Computed properties of Pt2AuAl (P4/mmm)

Pt2AuAl was built from Pt2CuAl (P4/mmm) by replacing Cu by Au.

We optimised the atoms and lattice with plane-wave PBEsol in Quantum ESPRESSO, keeping the symmetry. For comparison we relaxed it with the machine-learned potential PET-OMat-S and PBE (VASP).

Computing times, on virtual CPUs of a shared server
Method | k-points | One run
PBEsol (Quantum ESPRESSO) | 10×10×11 | 2.3 min on 2 CPUs
PBE (VASP) | 10×10×11 | not given
r2SCAN+rVV10 (VASP) | 10×10×11 | not given
PET-OMat-S | n/a | 2 s on 1 CPU
One run is the wall time to compute the 4-atom cell from scratch, at fixed geometry with those k-points, plus any analysis of its bands, orbitals and charges, which differs between methods.

A machine-learned potential finds that this structure, once disturbed, distorts and gains at least 24 meV per atom. The density of states is a broadened average over interpolated bands, and can be 20% or more from the value at the Fermi level itself. The orbitals' densities at the program's own Fermi level add up to more than the PBEsol density of states. Two such values in three are over 10% too low, and some by half.

Method | Formation energy (eV/atom) | Volume per atom (Å³) | Bulk modulus (GPa) | Density of states at E_F (states/eV per atom)
PBEsol | −0.581 | 15.04 | n/a | 0.13
PET-OMat-S | −0.558 | 15.65 | 195 | n/a
PBE | −0.561 | 15.62 | n/a | 0.14

It has no band gap in PBEsol, and the states at the Fermi level are mainly Pt d.

At 0 K, PET-OMat-S finds it unstable, with imaginary vibration in a supercell of 32 atoms (down to 42i cm⁻¹).

The crystal is tetragonal (P4/mmm). Its primitive cell in extended XYZ format, in Å:
4
Lattice="0 2.8089 -2.8089 0 2.8089 2.8089 3.8127 0 0" pbc="T T T"
Al 0 0 0
Au 0 2.809 0
Pt 1.906 1.404 1.404
Pt 1.906 1.404 -1.404